Crystal record: Nb3Ag2 (P63/mmc)

Nb3Ag2 was modelled from Mo3Pt2 (P63/mmc; itself made from Pt2Si3 by substitution) by replacing Mo by Nb, then replacing Pt by Ag.

We optimised the atoms and lattice with plane-wave r2SCAN in our DFT code, keeping the symmetry. For comparison we relaxed it with the hybrid HSE06 (our DFT code), PBEsol (our DFT code) and the hybrid HISS (our DFT code).

Computing times, on virtual CPUs of a shared AMD EPYC server
Method | k-points | One run
r2SCAN (our DFT code) | 9×9×2 | 44 s on 1 CPU
r2SCAN (VASP) | 9×9×2 | not given
PBEsol (our DFT code) | 9×9×2 | 24 s on 1 CPU
revTPSS (VASP) | 9×9×2 | not given
MS0 (VASP) | 9×9×2 | not given
HSE06 (our DFT code) | 9×9×2 | 38 s on 6 CPUs
HISS (our DFT code) | 9×9×2 | 41 s on 6 CPUs
One run is the wall time to compute the 10-atom cell from scratch, at fixed geometry with those k-points, plus any analysis of its bands, orbitals and charges, which differs between methods.

The cell's proportions changed by 54% as it relaxed. A machine-learned potential finds that this structure, once disturbed, distorts and gains at least 221 meV per atom. HSE06 tends to make a metal's bands too wide and its moments too large, so a GGA is often nearer to measurement. HISS tends to make a metal's bands too wide and its moments too large, so a GGA is often nearer to measurement. HISS is a doubly range-separated hybrid on PBE, with exact exchange only at middle range. The density of states is a broadened average over interpolated bands, and can be 20% or more from the value at the Fermi level itself.

The crystal is hexagonal, P63/mmc (No. 194), with a = 4.696 Å, c = 10.675 Å. Its sites are Nb 4f (2/3, 1/3, 0.1294), 2b (0, 0, 1/4); Ag 4f (1/3, 2/3, 0.1262).

Method | Formation energy (eV/atom) | Volume per atom (Å³) | Density of states at E_F (states/eV per atom) | Highest phonon at Γ (cm⁻¹)
r2SCAN | 0.804 | 20.39 | 0.80 | n/a
HSE06 | 0.871 | 20.40 | 0.55 | 255
PBEsol | 0.799 | 19.81 | 0.81 | 245
HISS | n/a | 20.42 | 0.50 | n/a

It has no band gap in r2SCAN, and the states at the Fermi level are mainly Nb d. It has none in HSE06 or HISS either. The machine-learned potential MACE-MPA-0 has no result, as it relaxes the parent to another structure.

At 0 K, r2SCAN finds a vibration that is very soft or unstable. In r2SCAN it is unstable against its elements.